Relaxed structures: VSnS4

Films of VSnS4 with (110) faces were cut to different thicknesses. Each has the bulk's composition, and bare surfaces. Indices refer to the conventional cell of the ordered crystal (Imma). The in-plane lattice was held at the bulk's, and all atoms relaxed.

VSnS4 (Imma), spin-polarized, relaxed in r2SCAN:
{"group": "Imma", "cell": {"a": 6.685, "b": 7.458, "c": 10.273}, "sites": [["S", "8h", 0, 0.0207, 0.2507], ["S", "8i", 0.2383, 0.25, 0.4847], ["Sn", "4a", 0, 0, 0], ["V", "4c", 0.25, 0.25, 0.25]]}

VSnS4 (Imma), spin-polarized, relaxed in PBEsol:
{"group": "Imma", "cell": {"a": 6.466, "b": 7.534, "c": 10.228}, "sites": [["S", "8h", 0, 0.0221, 0.2519], ["S", "8i", 0.2283, 0.25, 0.4792], ["Sn", "4a", 0, 0, 0], ["V", "4c", 0.25, 0.25, 0.25]]}

The (110) surface of VSnS4 (Imma), 4.9 Å film, spin-polarized, relaxed in r2SCAN:
12
Lattice="7.173 0.0132 0 -0.1994 7.1703 0 0 0 15.6711" pbc="T T F"
S 3.315 6.531 6.238
S 6.438 3.472 6.41
S 6.42 6.702 6.495
S 3.251 3.3 6.765
Sn 1.416 5.033 6.77
V 4.691 4.95 7.004
V 6.602 6.918 8.667
S 1.235 1.223 8.906
Sn 6.621 3.019 8.901
S 4.902 5.138 9.176
S 0.958 5.202 9.261
S 5.18 1.076 9.433

The (110) surface of VSnS4 (Imma), 4.9 Å film, spin-polarized, relaxed in PBEsol:
12
Lattice="7.1272 -0.0002 0 -0.2114 7.1241 0 0 0 15.6711" pbc="T T F"
S 3.351 6.458 6.19
S 6.349 3.44 6.424
S 6.321 6.639 6.477
Sn 1.389 5.03 6.747
S 3.209 3.258 6.873
V 4.657 4.882 7.037
V 6.574 6.856 8.634
S 1.238 1.228 8.798
Sn 6.541 2.995 8.924
S 4.867 5.141 9.194
S 0.938 5.209 9.247
S 5.171 0.991 9.481

The (110) surface of VSnS4 (Imma), 7.4 Å film, spin-polarized, relaxed in r2SCAN:
18
Lattice="7.173 0.0132 0 -0.1994 7.1703 0 0 0 18.1246" pbc="T T F"
S 3.405 3.314 6.331
S 3.189 6.542 6.445
S 6.428 3.365 6.459
Sn 1.432 4.781 6.742
S 6.43 6.543 6.683
V 4.729 5.045 6.993
S 1.205 1.163 8.923
S 4.874 1.195 8.927
Sn 6.544 3.053 9.062
V 6.445 6.639 9.062
S 1.042 4.898 9.198
S 4.711 4.93 9.201
V 1.187 1.049 11.131
Sn 4.483 1.313 11.383
S 6.459 6.734 11.442
S 6.661 2.742 11.666
S 2.527 6.722 11.68
S 2.511 2.78 11.794

The (110) surface of VSnS4 (Imma), 7.4 Å film, spin-polarized, relaxed in PBEsol:
18
Lattice="7.1272 -0.0002 0 -0.2114 7.1241 0 0 0 18.1246" pbc="T T F"
S 3.432 3.278 6.414
S 6.347 3.375 6.468
S 3.199 6.522 6.474
S 6.404 6.522 6.736
Sn 1.451 4.753 6.772
V 4.717 5.033 7.044
S 1.186 1.113 8.876
S 4.841 1.134 8.898
Sn 6.497 3.021 9.062
V 6.391 6.583 9.062
S 1.025 4.909 9.227
S 4.681 4.931 9.248
V 1.15 1.01 11.081
Sn 4.416 1.29 11.353
S 6.378 6.645 11.389
S 6.647 2.667 11.657
S 2.434 2.765 11.711
S 2.456 6.645 11.651

The (110) surface of VSnS4 (Imma), 9.8 Å film, spin-polarized, relaxed in r2SCAN:
24
Lattice="7.173 0.0132 0 -0.1994 7.1703 0 0 0 20.5781" pbc="T T F"
S 3.309 3.273 6.309
S 6.352 3.326 6.427
S 3.122 6.514 6.437
Sn 1.356 4.766 6.74
S 6.356 6.507 6.719
V 4.645 4.991 6.973
S 4.802 1.086 8.989
Sn 6.443 2.957 9.007
S 1.087 1.131 9.077
S 4.63 4.88 9.147
V 6.395 6.639 9.112
S 0.928 4.844 9.194
S 2.654 2.844 11.431
S 2.58 6.546 11.385
V 0.948 1.028 11.466
S 6.296 6.497 11.501
Sn 4.63 1.089 11.571
S 6.452 2.785 11.589
V 2.543 2.826 13.606
Sn 2.671 6.12 13.838
S 1.078 1.071 13.859
S 0.976 4.303 14.141
S 4.258 1.169 14.151
S 4.221 4.212 14.269

The (110) surface of VSnS4 (Imma), 9.8 Å film, spin-polarized, relaxed in PBEsol:
24
Lattice="7.1272 -0.0002 0 -0.2114 7.1241 0 0 0 20.5781" pbc="T T F"
S 3.338 3.29 6.375
S 6.286 3.333 6.464
S 3.172 6.542 6.523
Sn 1.377 4.791 6.779
S 6.356 6.51 6.774
V 4.646 5.003 7.044
S 4.779 1.002 9.014
Sn 6.376 2.937 8.999
S 1.1 1.104 9.088
V 6.407 6.596 9.119
S 0.927 4.861 9.239
S 4.617 4.897 9.218
S 2.502 6.483 11.34
S 2.575 2.794 11.36
V 0.93 0.954 11.459
S 6.262 6.422 11.49
Sn 4.586 1.094 11.579
S 6.473 2.747 11.565
V 2.47 2.762 13.535
S 1.015 1.008 13.804
Sn 2.585 6.036 13.799
S 4.188 1.172 14.114
S 0.888 4.189 14.055
S 4.144 4.12 14.203
